Relaxed structures: AlPO4

In AlPO4, one P atom in 5 was replaced by Si or Ge. All runs used one cell of 30 atoms, in which the atoms and the lattice relaxed.

Si substituting for P in AlPO4 (I-4), 1 in 5, spin-polarized, relaxed in PBEsol (VASP):
{"group": "I-4", "cell": {"a": 11.489, "c": 7.524}, "sites": [["Al", "2a", 0, 0, 0], ["Al", "8g", 0.101, 0.7037, 0.4931], ["O", "8g", 0.014, 0.7886, 0.3537], ["O", "8g", 0.0171, 0.6125, 0.6234], ["O", "8g", 0.0879, 0.9109, 0.8688], ["O", "8g", 0.1186, 0.3047, 0.1329], ["O", "8g", 0.1828, 0.7977, 0.6252], ["P", "8g", 0.099, 0.1968, 0.2481], ["Si", "2d", 0, 0.5, 0.75]]}

Ge substituting for P in AlPO4 (I-4), 1 in 5, spin-polarized, relaxed in PBEsol (VASP):
{"group": "I-4", "cell": {"a": 11.46, "c": 7.551}, "sites": [["Al", "2b", 0, 0, 0.5], ["Al", "8g", 0.101, 0.2926, 0.9888], ["Ge", "2c", 0, 0.5, 0.25], ["O", "8g", 0.0071, 0.3781, 0.1136], ["O", "8g", 0.0182, 0.2081, 0.8423], ["O", "8g", 0.0849, 0.0932, 0.3706], ["O", "8g", 0.1197, 0.6973, 0.6302], ["O", "8g", 0.1825, 0.1987, 0.122], ["P", "8g", 0.0985, 0.8052, 0.7452]]}
